Relaxed structures: InGa3S4

In InGa3S4, every S atom was replaced by Se or Te. Each began in the structure of InGa3S4, and the atoms and the lattice relaxed within its symmetry.

InGa3S4 (R3m), relaxed in HSE06+D3 (VASP):
{"group": "R3m", "cell": {"a": 3.658, "c": 48.249}, "sites": [["Ga", "3a", 0, 0, 0.0289], ["Ga", "3a", 0, 0, 0.4743], ["Ga", "3a", 0, 0, 0.525], ["In", "3a", 0, 0, 0.9745], ["S", "3a", 0, 0, 0.1195], ["S", "3a", 0, 0, 0.3836], ["S", "3a", 0, 0, 0.6146], ["S", "3a", 0, 0, 0.8796]]}

InGa3Se4 (R3m), relaxed in rev-vdW-DF2 (VASP):
{"group": "R3m", "cell": {"a": 3.861, "c": 48.728}, "sites": [["Ga", "3a", 0, 0, 0.4753], ["Ga", "3a", 0, 0, 0.5255], ["Ga", "3a", 0, 0, 0.9714], ["In", "3a", 0, 0, 0.0253], ["Se", "3a", 0, 0, 0.1185], ["Se", "3a", 0, 0, 0.3873], ["Se", "3a", 0, 0, 0.6143], ["Se", "3a", 0, 0, 0.8824]]}

InGa3Se4 (R3m), relaxed in r2SCAN+D3(BJ) (VASP):
{"group": "R3m", "cell": {"a": 3.824, "c": 48.83}, "sites": [["Ga", "3a", 0, 0, 0.0284], ["Ga", "3a", 0, 0, 0.4747], ["Ga", "3a", 0, 0, 0.5244], ["In", "3a", 0, 0, 0.975], ["Se", "3a", 0, 0, 0.1184], ["Se", "3a", 0, 0, 0.3849], ["Se", "3a", 0, 0, 0.6135], ["Se", "3a", 0, 0, 0.8806]]}

InGa3Te4 (R3m), relaxed in rev-vdW-DF2 (VASP):
{"group": "R3m", "cell": {"a": 4.174, "c": 51.004}, "sites": [["Ga", "3a", 0, 0, 0.4765], ["Ga", "3a", 0, 0, 0.5243], ["Ga", "3a", 0, 0, 0.9727], ["In", "3a", 0, 0, 0.0242], ["Te", "3a", 0, 0, 0.1187], ["Te", "3a", 0, 0, 0.3867], ["Te", "3a", 0, 0, 0.6147], ["Te", "3a", 0, 0, 0.8821]]}

InGa3Te4 (R3m), relaxed in r2SCAN+D3(BJ) (VASP):
{"group": "R3m", "cell": {"a": 4.137, "c": 51.389}, "sites": [["Ga", "3a", 0, 0, 0.4769], ["Ga", "3a", 0, 0, 0.5239], ["Ga", "3a", 0, 0, 0.9731], ["In", "3a", 0, 0, 0.0237], ["Te", "3a", 0, 0, 0.1198], ["Te", "3a", 0, 0, 0.3857], ["Te", "3a", 0, 0, 0.6157], ["Te", "3a", 0, 0, 0.8811]]}

InGa3Se4 (R3m), held on the lattice of InGa3S4, relaxed in HSE06+D3 (VASP):
{"group": "R3m", "cell": {"a": 3.658, "c": 48.165}, "sites": [["Ga", "3a", 0, 0, 0.4753], ["Ga", "3a", 0, 0, 0.5255], ["Ga", "3a", 0, 0, 0.9714], ["In", "3a", 0, 0, 0.0251], ["Se", "3a", 0, 0, 0.1174], ["Se", "3a", 0, 0, 0.3884], ["Se", "3a", 0, 0, 0.6134], ["Se", "3a", 0, 0, 0.8835]]}

InGa3Se4 (R3m), held on the lattice of InGa3S4, relaxed in rev-vdW-DF2 (VASP):
{"group": "R3m", "cell": {"a": 3.677, "c": 47.122}, "sites": [["Ga", "3a", 0, 0, 0.0292], ["Ga", "3a", 0, 0, 0.4741], ["Ga", "3a", 0, 0, 0.5251], ["In", "3a", 0, 0, 0.9745], ["Se", "3a", 0, 0, 0.1151], ["Se", "3a", 0, 0, 0.3882], ["Se", "3a", 0, 0, 0.6099], ["Se", "3a", 0, 0, 0.884]]}

InGa3Se4 (R3m), held on the lattice of InGa3S4, relaxed in r2SCAN+D3(BJ) (VASP):
{"group": "R3m", "cell": {"a": 3.65, "c": 47.082}, "sites": [["Ga", "3a", 0, 0, 0.0291], ["Ga", "3a", 0, 0, 0.4742], ["Ga", "3a", 0, 0, 0.5248], ["In", "3a", 0, 0, 0.9747], ["Se", "3a", 0, 0, 0.1157], ["Se", "3a", 0, 0, 0.3876], ["Se", "3a", 0, 0, 0.6106], ["Se", "3a", 0, 0, 0.8832]]}
